Relaxed structures: PtCu2

The outermost plane of Cu on both faces of a (001) film of PtCu2 was replaced by Fe, Ni or Ag. The film has 12 atoms in its cell. They relaxed, at the in-plane lattice that an earlier step gave it.

A (001) film of PtCu2, about 11 Å thick, relaxed in PBEsol:
12
Lattice="3.6908 0 0 0 3.6908 0 0 0 22.2238" pbc="T T F"
Cu 1.845 0 6.535
Pt 0 1.845 6.544
Cu 0 0 8.312
Cu 1.845 1.845 8.312
Pt 0 1.845 10.132
Cu 1.845 0 10.153
Cu 0 0 12.071
Pt 1.845 1.845 12.092
Cu 1.845 0 13.911
Cu 0 1.845 13.912
Cu 0 0 15.688
Pt 1.845 1.845 15.68

A (001) film of PtCu2, about 11 Å thick, relaxed in r2SCAN:
12
Lattice="3.6908 0 0 0 3.6908 0 0 0 22.2238" pbc="T T F"
Cu 1.845 0 6.482
Pt 0 1.845 6.491
Cu 0 0 8.278
Cu 1.845 1.845 8.279
Cu 1.845 0 10.141
Pt 0 1.845 10.117
Cu 0 0 12.082
Pt 1.845 1.845 12.106
Cu 1.845 0 13.946
Cu 0 1.845 13.945
Cu 0 0 15.742
Pt 1.845 1.845 15.733

A (001) film of PtCu2, about 11 Å thick, with Fe for the outermost Cu, spin-polarized, relaxed in PBEsol:
12
Lattice="3.6908 0 0 0 3.6908 0 0 0 22.1532" pbc="T T F"
Fe 1.845 0 6.386
Pt 0 1.845 6.492
Cu 0 0 8.275
Cu 1.845 1.845 8.267
Cu 1.845 0 10.129
Pt 0 1.845 10.084
Cu 0 0 12.024
Pt 1.845 1.845 12.07
Cu 1.845 0 13.878
Cu 0 1.845 13.886
Pt 1.845 1.845 15.661
Fe 0 0 15.768

A (001) film of PtCu2, about 11 Å thick, with Fe for the outermost Cu, spin-polarized, relaxed in r2SCAN:
12
Lattice="3.6908 0 0 0 3.6908 0 0 0 22.1532" pbc="T T F"
Fe 1.845 0 6.259
Pt 0 1.845 6.441
Cu 0 0 8.249
Cu 1.845 1.845 8.239
Cu 1.845 0 10.123
Pt 0 1.845 10.063
Cu 0 0 12.03
Pt 1.845 1.845 12.09
Cu 1.845 0 13.904
Cu 0 1.845 13.915
Pt 1.845 1.845 15.712
Fe 0 0 15.894

A (001) film of PtCu2, about 11 Å thick, with Ni for the outermost Cu, spin-polarized, relaxed in PBEsol:
12
Lattice="3.6908 0 0 0 3.6908 0 0 0 22.1532" pbc="T T F"
Pt 0 1.845 6.499
Ni 1.845 0 6.559
Cu 0 0 8.278
Cu 1.845 1.845 8.276
Cu 1.845 0 10.115
Pt 0 1.845 10.099
Cu 0 0 12.038
Pt 1.845 1.845 12.054
Cu 1.845 0 13.875
Cu 0 1.845 13.877
Ni 0 0 15.594
Pt 1.845 1.845 15.654

A (001) film of PtCu2, about 11 Å thick, with Ni for the outermost Cu, spin-polarized, relaxed in r2SCAN (doubtful):
12
Lattice="3.6908 0 0 0 3.6908 0 0 0 22.1532" pbc="T T F"
Pt 0 1.845 6.439
Ni 1.845 0 6.454
Cu 0 0 8.239
Cu 1.845 1.845 8.243
Cu 1.845 0 10.106
Pt 0 1.845 10.083
Cu 0 0 12.047
Pt 1.845 1.845 12.071
Cu 1.845 0 13.914
Cu 0 1.845 13.91
Ni 0 0 15.699
Pt 1.845 1.845 15.715

A (001) film of PtCu2, about 11 Å thick, with Ag for the outermost Cu, relaxed in PBEsol:
12
Lattice="3.6908 0 0 0 3.6908 0 0 0 22.1532" pbc="T T F"
Ag 1.845 0 6.149
Pt 0 1.845 6.519
Cu 0 0 8.281
Cu 1.845 1.845 8.279
Cu 1.845 0 10.115
Pt 0 1.845 10.096
Cu 0 0 12.038
Pt 1.845 1.845 12.057
Cu 1.845 0 13.872
Cu 0 1.845 13.874
Pt 1.845 1.845 15.634
Ag 0 0 16.005

A (001) film of PtCu2, about 11 Å thick, with Ag for the outermost Cu, relaxed in r2SCAN:
12
Lattice="3.6908 0 0 0 3.6908 0 0 0 22.1532" pbc="T T F"
Ag 1.845 0 6.007
Pt 0 1.845 6.486
Cu 0 0 8.251
Cu 1.845 1.845 8.25
Cu 1.845 0 10.102
Pt 0 1.845 10.082
Cu 0 0 12.051
Pt 1.845 1.845 12.071
Cu 1.845 0 13.902
Cu 0 1.845 13.903
Pt 1.845 1.845 15.667
Ag 0 0 16.146
